Computed properties of Mo2NbRu2Cu (P4mm)

Mo2NbRu2Cu was derived from Ta2NbRu2Cu (P4mm; itself made from TaRu by substitution) by replacing Ta by Mo.

Structure relaxed by PBEsol in a DFT program. Relaxed separately: the hybrid HSE06.

Computing times, on virtual CPUs of a shared Intel Xeon server
Method | k-points | One run
PBEsol | 13×13×4 | 84 s on 1 CPU
r2SCAN | 13×13×4 | 2.4 min on 1 CPU
HSE06 | 11×11×3 | 85 s on 4 CPUs
One run is the wall time to compute the 6-atom cell from scratch, at fixed geometry with those k-points, plus any analysis of its bands, orbitals and charges, which differs between methods.

The cell's proportions changed by 25% as it relaxed. The plasma energy is the unscreened one, from the bands' slopes on the Fermi surface, which was sampled on a fine grid of its own, and not on the k-mesh. It is not the plasmon's energy, which is shifted by transitions between bands. Among metals that have been measured, Drude fits to optical data mostly come within 10% of such values for simple and noble metals. They are up to about 40% lower for transition metals and their compounds, and lower still for strongly correlated ones. The mean over directions is a root mean square, and can be far from the value in any one direction: here the values in the basal plane and along c differ by a factor of up to 1.5. The resistivity is only the part that phonons cause in a perfect, ordered crystal, by the Boltzmann equation with harmonic phonons and no thermal expansion. In tests, half of 74 compounds measured 1.1 to 2 times r2SCAN's value, or 1.2 to 2.1 times PBEsol's, in part from their defects. A quarter measured more, carbides often several times as much, and a few about a third less than was computed. With a mean free path under about 3 nm a real metal's resistivity begins to saturate. That is left out, and may be why PBEsol puts titanium's and vanadium's about 25% high. The mean over directions is the inverse of the mean conductivity, and is near a polycrystal's value. HSE06 tends to make a metal's bands too wide and its moments too large, so a GGA is often nearer to measurement.

The crystal is tetragonal (P4mm). Its primitive cell in JSON:
{"lattice_angstrom": [[2.7496, 0.0, 0.0], [0.0, 2.7496, 0.0], [0.0, 0.0, 11.4488]], "species": ["Cu", "Nb", "Ru", "Ru", "Mo", "Mo"], "fractional": [[0.0, 0.0, 0.9935], [0.5, 0.5, 0.1648], [0.0, 0.0, 0.3394], [0.0, 0.0, 0.67], [0.5, 0.5, 0.5013], [0.5, 0.5, 0.8309]]}

Formation energy (eV/atom): PBEsol gives 0.091, HSE06 gives 0.125
Volume per atom (Å³): PBEsol gives 14.43, HSE06 gives 14.59
Resistivity from phonons at 300 K (mean over directions), in μΩ cm: PBEsol gives 32.1
Drude plasma energy (mean over directions), in eV: PBEsol gives 6.64

It has no band gap in PBEsol, and the states at the Fermi level are mainly Ru d and Mo d. It has none in HSE06 either.

At 0 K, PBEsol finds no imaginary vibration in a supercell of 300 atoms. In PBEsol it is unstable against its elements.